Relaxed structures: Cd7BeS6Se2

Biaxial strain was applied to Cd7BeS6Se2 in the (11-20) plane. Positive strain is tensile. Indices refer to the conventional cell of the ordered crystal (P3m1). The atoms and the rest of the lattice relaxed, so that the only stress is the imposed one.

Cd7BeS6Se2 (P3m1), relaxed in PBEsol (GPAW):
{"group": "P3m1", "cell": {"a": 4.071, "c": 26.851}, "sites": [["Be", "1a", 0, 0, 0.634], ["Cd", "1a", 0, 0, 0.1232], ["Cd", "1a", 0, 0, 0.3758], ["Cd", "1a", 0, 0, 0.8706], ["Cd", "1c", "2/3", "1/3", 0.2495], ["Cd", "1c", "2/3", "1/3", 0.5131], ["Cd", "1c", "2/3", "1/3", 0.7443], ["Cd", "1c", "2/3", "1/3", 0.9969], ["S", "1a", 0, 0, 0.2165], ["S", "1a", 0, 0, 0.7117], ["S", "1a", 0, 0, 0.964], ["S", "1c", "2/3", "1/3", 0.0903], ["S", "1c", "2/3", "1/3", 0.3429], ["S", "1c", "2/3", "1/3", 0.8377], ["Se", "1a", 0, 0, 0.473], ["Se", "1c", "2/3", "1/3", 0.6106]]}

Cd7BeS6Se2 (P3m1), -2% biaxial strain in the (11-20) plane, relaxed in HSE06 (VASP):
{"group": "Cm", "cell": {"a": 6.994, "b": 4.219, "c": 26.592, "beta": 90.0}, "sites": [["Be", "2a", 0.4943, 0.5, 0.6345], ["Cd", "2a", 0.1646, 0.5, 0.7431], ["Cd", "2a", 0.1663, 0.5, 0.9961], ["Cd", "2a", 0.1673, 0.5, 0.2489], ["Cd", "2a", 0.1731, 0.5, 0.5126], ["Cd", "2a", 0.4973, 0.5, 0.8697], ["Cd", "2a", 0.4987, 0.5, 0.1225], ["Cd", "2a", 0.4992, 0.5, 0.3753], ["S", "2a", 0.0051, 0, 0.712], ["S", "2a", 0.0066, 0, 0.9644], ["S", "2a", 0.0076, 0, 0.2172], ["S", "2a", 0.157, 0.5, 0.838], ["S", "2a", 0.1583, 0.5, 0.0908], ["S", "2a", 0.1591, 0.5, 0.3437], ["Se", "2a", 0.0138, 0, 0.4739], ["Se", "2a", 0.1652, 0.5, 0.6113]]}

Cd7BeS6Se2 (P3m1), -2% biaxial strain in the (11-20) plane, relaxed in PBEsol (GPAW):
{"group": "Cm", "cell": {"a": 6.91, "b": 4.172, "c": 26.314, "beta": 90.0}, "sites": [["Be", "2a", 0.4955, 0.5, 0.6338], ["Cd", "2a", 0.1652, 0.5, 0.7439], ["Cd", "2a", 0.168, 0.5, 0.9963], ["Cd", "2a", 0.1681, 0.5, 0.2487], ["Cd", "2a", 0.1726, 0.5, 0.5125], ["Cd", "2a", 0.497, 0.5, 0.3748], ["Cd", "2a", 0.4974, 0.5, 0.8701], ["Cd", "2a", 0.4984, 0.5, 0.1225], ["S", "2a", 0.006, 0, 0.7125], ["S", "2a", 0.0087, 0, 0.9647], ["S", "2a", 0.0087, 0, 0.2171], ["S", "2a", 0.1567, 0.5, 0.3433], ["S", "2a", 0.1568, 0.5, 0.8385], ["S", "2a", 0.1577, 0.5, 0.0909], ["Se", "2a", 0.0136, 0, 0.4733], ["Se", "2a", 0.1631, 0.5, 0.6111]]}

Cd7BeS6Se2 (P3m1), -2% biaxial strain in the (11-20) plane, relaxed in r2SCAN (VASP):
{"group": "Cm", "cell": {"a": 6.985, "b": 4.221, "c": 26.601, "beta": 90.0}, "sites": [["Be", "2a", 0.494, 0.5, 0.6346], ["Cd", "2a", 0.165, 0.5, 0.7435], ["Cd", "2a", 0.1672, 0.5, 0.9962], ["Cd", "2a", 0.1678, 0.5, 0.2488], ["Cd", "2a", 0.1745, 0.5, 0.5125], ["Cd", "2a", 0.4964, 0.5, 0.8699], ["Cd", "2a", 0.4974, 0.5, 0.3751], ["Cd", "2a", 0.4981, 0.5, 0.1225], ["S", "2a", 0.0058, 0, 0.7121], ["S", "2a", 0.008, 0, 0.9645], ["S", "2a", 0.0085, 0, 0.2171], ["S", "2a", 0.1557, 0.5, 0.8381], ["S", "2a", 0.1569, 0.5, 0.3434], ["S", "2a", 0.1573, 0.5, 0.0908], ["Se", "2a", 0.0156, 0, 0.4735], ["Se", "2a", 0.165, 0.5, 0.6111]]}

Cd7BeS6Se2 (P3m1), -1% biaxial strain in the (11-20) plane, relaxed in HSE06 (VASP):
{"group": "Cm", "cell": {"a": 7.065, "b": 4.168, "c": 26.863, "beta": 90.0}, "sites": [["Be", "2a", 0.4968, 0.5, 0.6346], ["Cd", "2a", 0.0001, 0, 0.3758], ["Cd", "2a", 0.1655, 0.5, 0.7433], ["Cd", "2a", 0.1663, 0.5, 0.9964], ["Cd", "2a", 0.1669, 0.5, 0.2493], ["Cd", "2a", 0.1696, 0.5, 0.513], ["Cd", "2a", 0.4988, 0.5, 0.8699], ["Cd", "2a", 0.4996, 0.5, 0.1228], ["S", "2a", 0.0022, 0, 0.7116], ["S", "2a", 0.0029, 0, 0.9641], ["S", "2a", 0.0036, 0, 0.217], ["S", "2a", 0.1621, 0.5, 0.8375], ["S", "2a", 0.1629, 0.5, 0.0905], ["S", "2a", 0.1635, 0.5, 0.3434], ["Se", "2a", 0.0065, 0, 0.4737], ["Se", "2a", 0.1662, 0.5, 0.6111]]}

Cd7BeS6Se2 (P3m1), -1% biaxial strain in the (11-20) plane, relaxed in PBEsol (GPAW):
{"group": "Cm", "cell": {"a": 6.98, "b": 4.12, "c": 26.583, "beta": 90.0}, "sites": [["Be", "2a", 0.4977, 0.5, 0.6339], ["Cd", "2a", 0.1657, 0.5, 0.7441], ["Cd", "2a", 0.1669, 0.5, 0.9966], ["Cd", "2a", 0.167, 0.5, 0.2491], ["Cd", "2a", 0.1692, 0.5, 0.5128], ["Cd", "2a", 0.499, 0.5, 0.8704], ["Cd", "2a", 0.4992, 0.5, 0.3753], ["Cd", "2a", 0.4996, 0.5, 0.1229], ["S", "2a", 0.0027, 0, 0.7121], ["S", "2a", 0.0038, 0, 0.9643], ["S", "2a", 0.0039, 0, 0.2168], ["S", "2a", 0.1622, 0.5, 0.8381], ["S", "2a", 0.1624, 0.5, 0.3431], ["S", "2a", 0.1627, 0.5, 0.0906], ["Se", "2a", 0.0062, 0, 0.4732], ["Se", "2a", 0.1651, 0.5, 0.6108]]}

Cd7BeS6Se2 (P3m1), -1% biaxial strain in the (11-20) plane, relaxed in r2SCAN (VASP):
{"group": "Cm", "cell": {"a": 7.056, "b": 4.166, "c": 26.873, "beta": 90.0}, "sites": [["Be", "2a", 0.4967, 0.5, 0.6346], ["Cd", "2a", 0.1654, 0.5, 0.7437], ["Cd", "2a", 0.1664, 0.5, 0.9965], ["Cd", "2a", 0.167, 0.5, 0.2492], ["Cd", "2a", 0.1702, 0.5, 0.5129], ["Cd", "2a", 0.4986, 0.5, 0.8702], ["Cd", "2a", 0.4994, 0.5, 0.1229], ["Cd", "2a", 0.4996, 0.5, 0.3756], ["S", "2a", 0.0024, 0, 0.7117], ["S", "2a", 0.0034, 0, 0.9641], ["S", "2a", 0.0039, 0, 0.2168], ["S", "2a", 0.1617, 0.5, 0.8377], ["S", "2a", 0.1625, 0.5, 0.0905], ["S", "2a", 0.1628, 0.5, 0.3432], ["Se", "2a", 0.0073, 0, 0.4734], ["Se", "2a", 0.166, 0.5, 0.6109]]}

Cd7BeS6Se2 (P3m1), +1% biaxial strain in the (11-20) plane, relaxed in HSE06 (VASP):
{"group": "Cm", "cell": {"a": 7.208, "b": 4.075, "c": 27.406, "beta": 90.0}, "sites": [["Be", "2a", 0.4959, 0.5, 0.3651], ["Cd", "2a", 0.0001, 0, 0.8766], ["Cd", "2a", 0.001, 0, 0.6235], ["Cd", "2a", 0.3316, 0, 0.2563], ["Cd", "2a", 0.3328, 0, 0.0031], ["Cd", "2a", 0.3335, 0, 0.75], ["Cd", "2a", 0.3357, 0, 0.4865], ["Cd", "2a", 0.4991, 0.5, 0.1296], ["S", "2a", 0.0013, 0, 0.2891], ["S", "2a", 0.0025, 0, 0.0366], ["S", "2a", 0.0033, 0, 0.7835], ["S", "2a", 0.3293, 0, 0.1632], ["S", "2a", 0.3304, 0, 0.9101], ["S", "2a", 0.3312, 0, 0.657], ["Se", "2a", 0.0056, 0, 0.5265], ["Se", "2a", 0.3334, 0, 0.3893]]}

Cd7BeS6Se2 (P3m1), +1% biaxial strain in the (11-20) plane, relaxed in PBEsol (GPAW):
{"group": "Cm", "cell": {"a": 7.121, "b": 4.025, "c": 27.12, "beta": 90.0}, "sites": [["Be", "2a", 0.4976, 0.5, 0.3658], ["Cd", "2a", 0.0001, 0, 0.8765], ["Cd", "2a", 0.3321, 0, 0.2555], ["Cd", "2a", 0.3332, 0, 0.7502], ["Cd", "2a", 0.3333, 0, 0.0028], ["Cd", "2a", 0.3349, 0, 0.4866], ["Cd", "2a", 0.4997, 0.5, 0.1292], ["Cd", "2a", 0.5, 0.5, 0.6239], ["S", "2a", 0.0021, 0, 0.2887], ["S", "2a", 0.0032, 0, 0.0363], ["S", "2a", 0.0032, 0, 0.7837], ["S", "2a", 0.3298, 0, 0.1627], ["S", "2a", 0.3301, 0, 0.6573], ["S", "2a", 0.3302, 0, 0.91], ["Se", "2a", 0.0049, 0, 0.5271], ["Se", "2a", 0.3323, 0, 0.3897]]}

Cd7BeS6Se2 (P3m1), +1% biaxial strain in the (11-20) plane, relaxed in r2SCAN (VASP):
{"group": "Cm", "cell": {"a": 7.199, "b": 4.068, "c": 27.416, "beta": 90.0}, "sites": [["Be", "2a", 0.496, 0.5, 0.3651], ["Cd", "2a", 0.0001, 0, 0.8765], ["Cd", "2a", 0.0004, 0, 0.6235], ["Cd", "2a", 0.3316, 0, 0.2559], ["Cd", "2a", 0.333, 0, 0.003], ["Cd", "2a", 0.3335, 0, 0.75], ["Cd", "2a", 0.3359, 0, 0.4864], ["Cd", "2a", 0.4992, 0.5, 0.1294], ["S", "2a", 0.0016, 0, 0.2891], ["S", "2a", 0.0029, 0, 0.0366], ["S", "2a", 0.0034, 0, 0.7837], ["S", "2a", 0.3293, 0, 0.1631], ["S", "2a", 0.3301, 0, 0.9102], ["S", "2a", 0.3305, 0, 0.6572], ["Se", "2a", 0.006, 0, 0.5268], ["Se", "2a", 0.3332, 0, 0.3895]]}

Cd7BeS6Se2 (P3m1), +2% biaxial strain in the (11-20) plane, relaxed in HSE06 (VASP):
{"group": "Cm", "cell": {"a": 7.279, "b": 4.033, "c": 27.677, "beta": 90.0}, "sites": [["Be", "2a", 0.4905, 0.5, 0.3648], ["Cd", "2a", 0.0003, 0, 0.8763], ["Cd", "2a", 0.0031, 0, 0.6232], ["Cd", "2a", 0.3289, 0, 0.2561], ["Cd", "2a", 0.3314, 0, 0.0029], ["Cd", "2a", 0.334, 0, 0.7498], ["Cd", "2a", 0.3393, 0, 0.4863], ["Cd", "2a", 0.4976, 0.5, 0.1294], ["S", "2a", 0.0014, 0, 0.2894], ["S", "2a", 0.0039, 0, 0.0369], ["S", "2a", 0.0065, 0, 0.7837], ["S", "2a", 0.325, 0, 0.1635], ["S", "2a", 0.3277, 0, 0.9103], ["S", "2a", 0.3305, 0, 0.6572], ["Se", "2a", 0.0121, 0, 0.5267], ["Se", "2a", 0.3344, 0, 0.3896]]}

Cd7BeS6Se2 (P3m1), +2% biaxial strain in the (11-20) plane, relaxed in PBEsol (GPAW):
{"group": "Cm", "cell": {"a": 7.192, "b": 3.982, "c": 27.388, "beta": 90.0}, "sites": [["Be", "2a", 0.4949, 0.5, 0.3656], ["Cd", "2a", 0.0004, 0, 0.8763], ["Cd", "2a", 0.0009, 0, 0.6235], ["Cd", "2a", 0.3305, 0, 0.2553], ["Cd", "2a", 0.3325, 0, 0.0026], ["Cd", "2a", 0.3331, 0, 0.7499], ["Cd", "2a", 0.3367, 0, 0.4864], ["Cd", "2a", 0.4992, 0.5, 0.129], ["S", "2a", 0.0034, 0, 0.2889], ["S", "2a", 0.0053, 0, 0.0366], ["S", "2a", 0.006, 0, 0.7839], ["S", "2a", 0.3263, 0, 0.163], ["S", "2a", 0.3275, 0, 0.9103], ["S", "2a", 0.3281, 0, 0.6575], ["Se", "2a", 0.0098, 0, 0.5272], ["Se", "2a", 0.3319, 0, 0.3899]]}

Cd7BeS6Se2 (P3m1), +2% biaxial strain in the (11-20) plane, relaxed in r2SCAN (VASP):
{"group": "Cm", "cell": {"a": 7.27, "b": 4.023, "c": 27.687, "beta": 90.0}, "sites": [["Be", "2a", 0.4902, 0.5, 0.3649], ["Cd", "2a", 0.0002, 0, 0.8762], ["Cd", "2a", 0.0022, 0, 0.6232], ["Cd", "2a", 0.3293, 0, 0.2557], ["Cd", "2a", 0.3318, 0, 0.0027], ["Cd", "2a", 0.3337, 0, 0.7497], ["Cd", "2a", 0.3396, 0, 0.4862], ["Cd", "2a", 0.4978, 0.5, 0.1292], ["S", "2a", 0.0021, 0, 0.2893], ["S", "2a", 0.0047, 0, 0.0369], ["S", "2a", 0.0066, 0, 0.7839], ["S", "2a", 0.3248, 0, 0.1634], ["S", "2a", 0.3272, 0, 0.9104], ["S", "2a", 0.3293, 0, 0.6574], ["Se", "2a", 0.0127, 0, 0.527], ["Se", "2a", 0.3343, 0, 0.3898]]}

Cd7BeS6Se2 (P3m1), +2% biaxial strain in the (11-20) plane, other dimensions held, relaxed in HSE06 (VASP):
{"group": "Cm", "cell": {"a": 7.279, "b": 4.12, "c": 27.677, "beta": 90.0}, "sites": [["Be", "2a", 0.4947, 0.5, 0.3646], ["Cd", "2a", 0, 0, 0.8767], ["Cd", "2a", 0.0013, 0, 0.6236], ["Cd", "2a", 0.3312, 0, 0.2564], ["Cd", "2a", 0.3326, 0, 0.0032], ["Cd", "2a", 0.3338, 0, 0.7501], ["Cd", "2a", 0.3365, 0, 0.4867], ["Cd", "2a", 0.4988, 0.5, 0.1297], ["S", "2a", 0.0005, 0, 0.2889], ["S", "2a", 0.0019, 0, 0.0366], ["S", "2a", 0.0032, 0, 0.7835], ["S", "2a", 0.3293, 0, 0.1631], ["S", "2a", 0.3306, 0, 0.91], ["S", "2a", 0.3319, 0, 0.6569], ["Se", "2a", 0.006, 0, 0.5264], ["Se", "2a", 0.3343, 0, 0.3894]]}

Cd7BeS6Se2 (P3m1), +2% biaxial strain in the (11-20) plane, other dimensions held, relaxed in PBEsol (GPAW):
{"group": "Cm", "cell": {"a": 7.192, "b": 4.071, "c": 27.388, "beta": 90.0}, "sites": [["Be", "2a", 0.4972, 0.5, 0.3653], ["Cd", "2a", 0, 0, 0.8766], ["Cd", "2a", 0.0006, 0, 0.624], ["Cd", "2a", 0.3319, 0, 0.2556], ["Cd", "2a", 0.3328, 0, 0.0029], ["Cd", "2a", 0.3334, 0, 0.7503], ["Cd", "2a", 0.3353, 0, 0.4869], ["Cd", "2a", 0.4993, 0.5, 0.1292], ["S", "2a", 0.0015, 0, 0.2884], ["S", "2a", 0.0023, 0, 0.0363], ["S", "2a", 0.0029, 0, 0.7837], ["S", "2a", 0.3298, 0, 0.1626], ["S", "2a", 0.3305, 0, 0.91], ["S", "2a", 0.3311, 0, 0.6573], ["Se", "2a", 0.0049, 0, 0.527], ["Se", "2a", 0.3329, 0, 0.3898]]}

Cd7BeS6Se2 (P3m1), +2% biaxial strain in the (11-20) plane, other dimensions held, relaxed in r2SCAN (VASP):
{"group": "Cm", "cell": {"a": 7.27, "b": 4.115, "c": 27.687, "beta": 90.0}, "sites": [["Be", "2a", 0.4948, 0.5, 0.3646], ["Cd", "2a", 0.001, 0, 0.6237], ["Cd", "2a", 0.3313, 0, 0.256], ["Cd", "2a", 0.3327, 0, 0.0031], ["Cd", "2a", 0.3336, 0, 0.7502], ["Cd", "2a", 0.3365, 0, 0.4867], ["Cd", "2a", 0.4989, 0.5, 0.1295], ["Cd", "2a", 0.5, 0.5, 0.8766], ["S", "2a", 0.0008, 0, 0.2888], ["S", "2a", 0.0022, 0, 0.0365], ["S", "2a", 0.0031, 0, 0.7837], ["S", "2a", 0.3293, 0, 0.163], ["S", "2a", 0.3305, 0, 0.9101], ["S", "2a", 0.3315, 0, 0.6572], ["Se", "2a", 0.0061, 0, 0.5267], ["Se", "2a", 0.3342, 0, 0.3896]]}
